Tetragonal Na2CdSnO4 from first principles

Na2CdSnO4 was derived from K2CdSnS4 (I-4) by replacing K by Na, then replacing S by O.

The geometry is from r2SCAN (our DFT code, 500 eV cutoff) under symmetry constraints. Single-point runs followed with the hybrid HSE06 (our DFT code). Values from PBEsol (our DFT code) follow a separate relaxation.

Computing times, on virtual CPUs of a shared AMD EPYC server
Method | k-points | One run
r2SCAN (our DFT code) | 6×6×6 | 39 s on 1 CPU
PBEsol (our DFT code) | 6×6×6 | 32 s on 1 CPU
r2SCAN+D3(BJ)-ATM (our DFT code) | 6×6×6 | 22 s on 1 CPU
TASK (VASP) | 6×6×6 | not given
HSE06 (our DFT code) | 3×3×3 | 33 s on 1 CPU
DD-r2SCANH (our DFT code) | 3×3×3 | 50 s on 1 CPU
One run is the wall time to compute the 8-atom cell from scratch, at fixed geometry with those k-points, plus any analysis of its bands, orbitals and charges, which differs between methods. One run of DD-r2SCANH (our DFT code) leaves out the run for its permittivity.

data_Na2CdSnO4
_symmetry_space_group_name_H-M 'I-4'
_symmetry_Int_Tables_number 82
_cell_length_a 5.194
_cell_length_b 5.194
_cell_length_c 9.448
_cell_angle_alpha 90
_cell_angle_beta 90
_cell_angle_gamma 90
loop_
_atom_site_label
_atom_site_fract_x
_atom_site_fract_y
_atom_site_fract_z
O1 0.2288 0.2867 0.1331
Na1 0 0 0
Na2 0.5 0 0.25
Cd1 0 0 0.5
Sn1 0 0.5 0.25

Na has 4 O at 2.28 to 2.33 Å; Cd has 4 O at 2.19 Å; Sn has 4 O at 1.96 Å.

At 0 K, r2SCAN finds no imaginary vibration at the zone centre.

Property | r2SCAN | HSE06 | PBEsol
Band gap (eV) | 2.11 | 3.14 | 1.60
Formation energy (eV/atom) | −1.600 | n/a | −1.469
Volume per atom (Å³) | 15.93 | n/a | 15.94
Mean static permittivity | 6.5 | n/a | 7.1
Harmonic-mean electron mass (m_e) | 0.345 | n/a | n/a

In r2SCAN the gap is direct; the valence edge is mainly O p. The hybrid DD-r2SCANH in our DFT code disagrees on the band gap, giving 4.54 eV. TASK in the program VASP disagrees on the harmonic-mean electron mass, giving 0.451 m_e.